Relaxed structures: MoIrRh3Ni3

In MoIrRh3Ni3, a fraction x of the Mo atoms was replaced by W. Every composition used one cell of 16 atoms with 2 of these sites, and the atoms and the lattice relaxed.

MoIrRh3Ni3 (P-4m2), relaxed in r2SCAN+rVV10 (doubtful: the result may have an error that comes from the set-up or the analysis):
{"group": "P-4m2", "cell": {"a": 3.683, "c": 7.504}, "sites": [["Ir", "1d", 0, 0, 0.5], ["Mo", "1a", 0, 0, 0], ["Ni", "1c", 0.5, 0.5, 0.5], ["Ni", "2g", 0, 0.5, 0.2535], ["Rh", "1b", 0.5, 0.5, 0], ["Rh", "2g", 0, 0.5, 0.7479]]}

MoWIr2Rh6Ni6 (I-42m), spin-polarized, relaxed in PBEsol (doubtful: the result may have an error that comes from the set-up or the analysis):
{"group": "I-42m", "cell": {"a": 5.218, "c": 14.938}, "sites": [["Ir", "4e", 0, 0, 0.2499], ["Mo", "2b", 0, 0, 0.5], ["Ni", "4d", 0, 0.5, 0.25], ["Ni", "8i", 0.2492, 0.2492, 0.8745], ["Rh", "4c", 0, 0.5, 0], ["Rh", "8i", 0.2496, 0.2496, 0.6262], ["W", "2a", 0, 0, 0]]}

MoWIr2Rh6Ni6 (I-42m), spin-polarized, relaxed in r2SCAN+rVV10 (doubtful: the result may have an error that comes from the set-up or the analysis):
{"group": "I-42m", "cell": {"a": 5.227, "c": 15.004}, "sites": [["Ir", "4e", 0, 0, 0.2499], ["Mo", "2b", 0, 0, 0.5], ["Ni", "4d", 0, 0.5, 0.25], ["Ni", "8i", 0.2495, 0.2495, 0.8737], ["Rh", "4c", 0, 0.5, 0], ["Rh", "8i", 0.2498, 0.2498, 0.126], ["W", "2a", 0, 0, 0]]}

WIrRh3Ni3 (P-4m2), spin-polarized, relaxed in r2SCAN (doubtful: the result may have an error that comes from the set-up or the analysis):
{"group": "P-4m2", "cell": {"a": 3.711, "c": 7.526}, "sites": [["Ir", "1d", 0, 0, 0.5], ["Ni", "1c", 0.5, 0.5, 0.5], ["Ni", "2g", 0, 0.5, 0.2517], ["Rh", "1b", 0.5, 0.5, 0], ["Rh", "2g", 0, 0.5, 0.7484], ["W", "1a", 0, 0, 0]]}

WIrRh3Ni3 (P-4m2), spin-polarized, relaxed in PBEsol (doubtful: the result may have an error that comes from the set-up or the analysis):
{"group": "P-4m2", "cell": {"a": 3.696, "c": 7.461}, "sites": [["Ir", "1d", 0, 0, 0.5], ["Ni", "1c", 0.5, 0.5, 0.5], ["Ni", "2g", 0, 0.5, 0.2499], ["Rh", "1b", 0.5, 0.5, 0], ["Rh", "2g", 0, 0.5, 0.7476], ["W", "1a", 0, 0, 0]]}

WIrRh3Ni3 (P-4m2), spin-polarized, relaxed in r2SCAN+rVV10 (doubtful: the result may have an error that comes from the set-up or the analysis):
{"group": "P-4m2", "cell": {"a": 3.699, "c": 7.5}, "sites": [["Ir", "1d", 0, 0, 0.5], ["Ni", "1c", 0.5, 0.5, 0.5], ["Ni", "2g", 0, 0.5, 0.2517], ["Rh", "1b", 0.5, 0.5, 0], ["Rh", "2g", 0, 0.5, 0.7482], ["W", "1a", 0, 0, 0]]}

WIrRh3Ni3 (P-4m2), spin-polarized, relaxed in HSE06 (doubtful):
{"group": "P-4m2", "cell": {"a": 3.728, "c": 7.544}, "sites": [["Ir", "1d", 0, 0, 0.5], ["Ni", "1c", 0.5, 0.5, 0.5], ["Ni", "2g", 0, 0.5, 0.2544], ["Rh", "1b", 0.5, 0.5, 0], ["Rh", "2g", 0, 0.5, 0.7504], ["W", "1a", 0, 0, 0]]}
